Relaxed structures: VIr6Rh

One point defect at a time was put into VIr6Rh: Ir-on-V antisite; V-on-Ir antisite (next to 8 Ir, 2 Rh and 2 V); H interstitial. The perfect cell has 32 atoms. Its lattice was held, and the atoms relaxed.

A neutral Ir-on-V antisite in VIr6Rh (P4/mmm), 32-atom cell, relaxed in r2SCAN:
{"group": "I4/mmm", "cell": {"a": 7.644, "c": 15.281}, "sites": [["Ir", "2a", 0, 0, 0], ["Ir", "8f", 0.25, 0.25, 0.25], ["Ir", "8h", 0.2493, 0.2493, 0.5], ["Ir", "16n", 0, 0.2492, 0.378], ["Ir", "16n", 0, 0.2525, 0.1242], ["Rh", "4d", 0, 0.5, 0.25], ["Rh", "4e", 0, 0, 0.2497], ["V", "2b", 0, 0, 0.5], ["V", "4c", 0, 0.5, 0]]}

A neutral Ir-on-V antisite in VIr6Rh (P4/mmm), 32-atom cell, relaxed in PBEsol:
{"group": "I4/mmm", "cell": {"a": 7.61, "c": 15.228}, "sites": [["Ir", "2a", 0, 0, 0], ["Ir", "8f", 0.25, 0.25, 0.25], ["Ir", "8h", 0.249, 0.249, 0.5], ["Ir", "16n", 0, 0.2493, 0.3777], ["Ir", "16n", 0, 0.2523, 0.1243], ["Rh", "4d", 0, 0.5, 0.25], ["Rh", "4e", 0, 0, 0.2498], ["V", "2b", 0, 0, 0.5], ["V", "4c", 0, 0.5, 0]]}

A neutral V-on-Ir antisite (next to 8 Ir, 2 Rh and 2 V) in VIr6Rh (P4/mmm), 32-atom cell, relaxed in r2SCAN:
32
Lattice="0 7.6437 0 -7.6437 0 0 3.8218 3.8218 7.6404" pbc="T T T"
Ir -5.791 1.911 0.018
Ir -1.853 1.911 0.018
Ir -3.822 1.911 1.853
Ir -5.756 3.81 1.886
Ir -1.888 3.81 1.886
Ir -3.822 5.733 1.87
Ir 0 5.733 1.863
Ir -5.756 7.656 1.886
Ir -1.888 7.656 1.886
V 0 1.911 2.039
Ir -5.724 1.911 3.796
Ir -1.919 1.911 3.796
Rh -3.822 3.829 3.814
Rh 0 3.79 3.78
Ir -1.886 5.733 3.829
Ir 1.886 5.733 3.829
Rh -3.822 7.637 3.814
Rh 0 7.675 3.78
Ir -3.822 5.733 5.741
Ir -1.91 3.827 5.766
Ir 1.91 3.827 5.766
Ir 0 5.733 5.808
Ir -1.91 7.638 5.766
Ir 1.91 7.638 5.766
Ir -3.822 9.555 5.802
Ir 0 9.555 5.762
V 0 3.832 7.61
V 0 7.633 7.61
V -3.822 7.68 7.61
Ir -1.898 9.555 7.633
Ir 1.898 9.555 7.633
V -3.822 11.429 7.61

A neutral V-on-Ir antisite (next to 8 Ir, 2 Rh and 2 V) in VIr6Rh (P4/mmm), 32-atom cell, relaxed in PBEsol:
32
Lattice="0 7.6102 0 -7.6102 0 0 3.8051 3.8051 7.6138" pbc="T T T"
Ir -5.756 1.903 0.016
Ir -1.854 1.903 0.016
Ir -3.805 1.903 1.853
Ir -5.73 3.793 1.879
Ir -1.88 3.793 1.879
Ir -3.805 5.708 1.868
Ir 0 5.708 1.861
Ir -5.73 7.623 1.879
Ir -1.88 7.623 1.879
V 0 1.903 2.02
Ir -5.7 1.903 3.785
Ir -1.91 1.903 3.785
Rh -3.805 3.812 3.802
Rh 0 3.775 3.769
Ir -1.88 5.708 3.814
Ir 1.88 5.708 3.814
Rh -3.805 7.604 3.802
Rh 0 7.641 3.769
Ir -1.902 3.81 5.743
Ir 1.902 3.81 5.743
Ir -3.805 5.708 5.724
Ir -1.902 7.605 5.743
Ir 1.902 7.605 5.743
Ir 0 9.513 5.738
Ir 0 5.708 5.779
Ir -3.805 9.513 5.776
V 0 3.815 7.587
V -3.805 7.641 7.588
V 0 7.6 7.587
Ir -1.891 9.513 7.608
Ir 1.891 9.513 7.608
V -3.805 11.385 7.588

A neutral H interstitial in VIr6Rh (P4/mmm), 32-atom cell, relaxed in r2SCAN:
{"group": "I4mm", "cell": {"a": 7.644, "c": 15.281}, "sites": [["H", "2a", 0, 0, 0.1208], ["Ir", "8c", 0.2494, 0.2494, 0.7467], ["Ir", "8c", 0.2496, 0.2496, 0.4961], ["Ir", "8d", 0, 0.2496, 0.6186], ["Ir", "8d", 0, 0.2499, 0.8741], ["Ir", "8d", 0, 0.2505, 0.3734], ["Ir", "8d", 0, 0.2555, 0.119], ["Rh", "2a", 0, 0, 0.2492], ["Rh", "2a", 0, 0, 0.7459], ["Rh", "4b", 0, 0.5, 0.2462], ["V", "2a", 0, 0, 0.4982], ["V", "2a", 0, 0, 0.9899], ["V", "4b", 0, 0.5, 0.4959]]}

A neutral H interstitial in VIr6Rh (P4/mmm), 32-atom cell, relaxed in PBEsol:
{"group": "I4mm", "cell": {"a": 7.61, "c": 15.228}, "sites": [["H", "2a", 0, 0, 0.1212], ["Ir", "8c", 0.2494, 0.2494, 0.7466], ["Ir", "8c", 0.2496, 0.2496, 0.4961], ["Ir", "8d", 0, 0.2495, 0.6189], ["Ir", "8d", 0, 0.2498, 0.8738], ["Ir", "8d", 0, 0.2504, 0.3733], ["Ir", "8d", 0, 0.2555, 0.119], ["Rh", "2a", 0, 0, 0.2492], ["Rh", "2a", 0, 0, 0.7459], ["Rh", "4b", 0, 0.5, 0.2462], ["V", "2a", 0, 0, 0.4975], ["V", "2a", 0, 0, 0.9909], ["V", "4b", 0, 0.5, 0.4959]]}
